Relaxed structures: ZrNbSi2As2

In ZrNbSi2As2, one Zr atom in 4 was replaced by Ti, Hf or W. All runs used one cell of 24 atoms, in which the atoms and the lattice relaxed.

ZrNbSi2As2 (P4mm), relaxed in HSE06:
{"group": "P4mm", "cell": {"a": 3.532, "c": 8.102}, "sites": [["As", "1a", 0, 0, 0.6457], ["As", "1b", 0.5, 0.5, 0.8614], ["Nb", "1b", 0.5, 0.5, 0.517], ["Si", "2c", 0, 0.5, 0.2677], ["Zr", "1a", 0, 0, 0.9981]]}

ZrNbSi2As2 (P4mm), relaxed in HSEsol:
{"group": "P4mm", "cell": {"a": 3.509, "c": 8.054}, "sites": [["As", "1a", 0, 0, 0.646], ["As", "1b", 0.5, 0.5, 0.8611], ["Nb", "1b", 0.5, 0.5, 0.5173], ["Si", "2c", 0, 0.5, 0.2676], ["Zr", "1a", 0, 0, 0.998]]}

Ti substituting for Zr in ZrNbSi2As2 (P4mm), 1 in 4, relaxed in r2SCAN:
{"group": "I4mm", "cell": {"a": 7.071, "c": 16.165}, "sites": [["As", "2a", 0, 0, 0.1752], ["As", "2a", 0, 0, 0.6775], ["As", "4b", 0, 0.5, 0.1781], ["As", "8c", 0.2439, 0.2439, 0.0664], ["Nb", "8c", 0.2497, 0.2497, 0.7418], ["Si", "8d", 0, 0.2477, 0.8685], ["Si", "8d", 0, 0.25, 0.3666], ["Ti", "2a", 0, 0, 0.9991], ["Zr", "2a", 0, 0, 0.5014], ["Zr", "4b", 0, 0.5, 0.0009]]}

Ti substituting for Zr in ZrNbSi2As2 (P4mm), 1 in 4, relaxed in PBEsol:
{"group": "I4mm", "cell": {"a": 7.01, "c": 16.051}, "sites": [["As", "2a", 0, 0, 0.1743], ["As", "2a", 0, 0, 0.6766], ["As", "4b", 0, 0.5, 0.1771], ["As", "8c", 0.2441, 0.2441, 0.0673], ["Nb", "8c", 0.2497, 0.2497, 0.7418], ["Si", "8d", 0, 0.2477, 0.8688], ["Si", "8d", 0, 0.2502, 0.3667], ["Ti", "2a", 0, 0, 0.999], ["Zr", "2a", 0, 0, 0.501], ["Zr", "4b", 0, 0.5, 0.0006]]}

Ti substituting for Zr in ZrNbSi2As2 (P4mm), 1 in 4, relaxed in HSE06:
{"group": "I4mm", "cell": {"a": 7.033, "c": 16.075}, "sites": [["As", "2a", 0, 0, 0.1743], ["As", "2a", 0, 0, 0.6767], ["As", "4b", 0, 0.5, 0.1772], ["As", "8c", 0.2439, 0.2439, 0.0674], ["Nb", "8c", 0.2497, 0.2497, 0.7416], ["Si", "8d", 0, 0.2477, 0.8686], ["Si", "8d", 0, 0.2501, 0.3664], ["Ti", "2a", 0, 0, 0.9997], ["Zr", "2a", 0, 0, 0.5014], ["Zr", "4b", 0, 0.5, 0.001]]}

Ti substituting for Zr in ZrNbSi2As2 (P4mm), 1 in 4, relaxed in HSEsol:
{"group": "I4mm", "cell": {"a": 6.988, "c": 15.976}, "sites": [["As", "2a", 0, 0, 0.174], ["As", "2a", 0, 0, 0.6766], ["As", "4b", 0, 0.5, 0.177], ["As", "8c", 0.2439, 0.2439, 0.0675], ["Nb", "8c", 0.2497, 0.2497, 0.7415], ["Si", "8d", 0, 0.2476, 0.8687], ["Si", "8d", 0, 0.2501, 0.3665], ["Ti", "2a", 0, 0, 0.9998], ["Zr", "2a", 0, 0, 0.5015], ["Zr", "4b", 0, 0.5, 0.0011]]}

Hf substituting for Zr in ZrNbSi2As2 (P4mm), 1 in 4, relaxed in r2SCAN:
{"group": "I4mm", "cell": {"a": 7.098, "c": 16.255}, "sites": [["As", "2a", 0, 0, 0.1773], ["As", "2a", 0, 0, 0.6781], ["As", "4b", 0, 0.5, 0.178], ["As", "8c", 0.249, 0.249, 0.0677], ["Hf", "2a", 0, 0, 0.0006], ["Nb", "8c", 0.2499, 0.2499, 0.7417], ["Si", "8d", 0, 0.2496, 0.8668], ["Si", "8d", 0, 0.25, 0.3663], ["Zr", "2a", 0, 0, 0.5009], ["Zr", "4b", 0, 0.5, 0.0007]]}

Hf substituting for Zr in ZrNbSi2As2 (P4mm), 1 in 4, relaxed in PBEsol:
{"group": "I4mm", "cell": {"a": 7.035, "c": 16.146}, "sites": [["As", "2a", 0, 0, 0.1765], ["As", "2a", 0, 0, 0.6772], ["As", "4b", 0, 0.5, 0.1771], ["As", "8c", 0.2492, 0.2492, 0.0687], ["Hf", "2a", 0, 0, 0.0003], ["Nb", "8c", 0.25, 0.25, 0.7417], ["Si", "8d", 0, 0.2497, 0.8669], ["Si", "8d", 0, 0.25, 0.3665], ["Zr", "2a", 0, 0, 0.5005], ["Zr", "4b", 0, 0.5, 0.0003]]}

Hf substituting for Zr in ZrNbSi2As2 (P4mm), 1 in 4, relaxed in HSE06:
{"group": "I4mm", "cell": {"a": 7.061, "c": 16.182}, "sites": [["As", "2a", 0, 0, 0.1768], ["As", "2a", 0, 0, 0.6772], ["As", "4b", 0, 0.5, 0.1772], ["As", "8c", 0.2495, 0.2495, 0.069], ["Hf", "2a", 0, 0, 0.0009], ["Nb", "8c", 0.25, 0.25, 0.7415], ["Si", "8d", 0, 0.2498, 0.8664], ["Si", "8d", 0, 0.25, 0.3662], ["Zr", "2a", 0, 0, 0.501], ["Zr", "4b", 0, 0.5, 0.0009]]}

Hf substituting for Zr in ZrNbSi2As2 (P4mm), 1 in 4, relaxed in HSEsol:
{"group": "I4mm", "cell": {"a": 7.013, "c": 16.085}, "sites": [["As", "2a", 0, 0, 0.1766], ["As", "2a", 0, 0, 0.6771], ["As", "4b", 0, 0.5, 0.1771], ["As", "8c", 0.2494, 0.2494, 0.069], ["Hf", "2a", 0, 0, 0.0009], ["Nb", "8c", 0.25, 0.25, 0.7414], ["Si", "8d", 0, 0.2498, 0.8666], ["Si", "8d", 0, 0.25, 0.3663], ["Zr", "2a", 0, 0, 0.501], ["Zr", "4b", 0, 0.5, 0.0009]]}

W substituting for Zr in ZrNbSi2As2 (P4mm), 1 in 4, relaxed in r2SCAN:
{"group": "I4mm", "cell": {"a": 7.065, "c": 16.08}, "sites": [["As", "2a", 0, 0, 0.175], ["As", "2a", 0, 0, 0.6785], ["As", "4b", 0, 0.5, 0.1796], ["As", "8c", 0.2429, 0.2429, 0.0651], ["Nb", "8c", 0.2493, 0.2493, 0.7425], ["Si", "8d", 0, 0.2485, 0.8695], ["Si", "8d", 0, 0.2493, 0.3669], ["W", "2a", 0, 0, 0.9952], ["Zr", "2a", 0, 0, 0.4998], ["Zr", "4b", 0, 0.5, 0.0003]]}

W substituting for Zr in ZrNbSi2As2 (P4mm), 1 in 4, relaxed in PBEsol:
{"group": "I4mm", "cell": {"a": 7.0, "c": 15.991}, "sites": [["As", "2a", 0, 0, 0.1751], ["As", "2a", 0, 0, 0.6771], ["As", "4b", 0, 0.5, 0.1783], ["As", "8c", 0.2433, 0.2433, 0.0663], ["Nb", "8c", 0.2495, 0.2495, 0.7425], ["Si", "8d", 0, 0.2489, 0.8694], ["Si", "8d", 0, 0.2494, 0.367], ["W", "2a", 0, 0, 0.9951], ["Zr", "2a", 0, 0, 0.4996], ["Zr", "4b", 0, 0.5, 0.4999]]}

W substituting for Zr in ZrNbSi2As2 (P4mm), 1 in 4, relaxed in HSE06:
{"group": "I4mm", "cell": {"a": 7.032, "c": 15.97}, "sites": [["As", "2a", 0, 0, 0.1738], ["As", "2a", 0, 0, 0.6775], ["As", "4b", 0, 0.5, 0.1784], ["As", "8c", 0.2433, 0.2433, 0.0665], ["Nb", "8c", 0.2495, 0.2495, 0.742], ["Si", "8d", 0, 0.2486, 0.8695], ["Si", "8d", 0, 0.2494, 0.3667], ["W", "2a", 0, 0, 0.9965], ["Zr", "2a", 0, 0, 0.4999], ["Zr", "4b", 0, 0.5, 0.0004]]}

W substituting for Zr in ZrNbSi2As2 (P4mm), 1 in 4, relaxed in HSEsol:
{"group": "I4mm", "cell": {"a": 6.984, "c": 15.883}, "sites": [["As", "2a", 0, 0, 0.1739], ["As", "2a", 0, 0, 0.6772], ["As", "4b", 0, 0.5, 0.1782], ["As", "8c", 0.2434, 0.2434, 0.0667], ["Nb", "8c", 0.2495, 0.2495, 0.7419], ["Si", "8d", 0, 0.2487, 0.8695], ["Si", "8d", 0, 0.2494, 0.3668], ["W", "2a", 0, 0, 0.9965], ["Zr", "2a", 0, 0, 0.5], ["Zr", "4b", 0, 0.5, 0.0004]]}
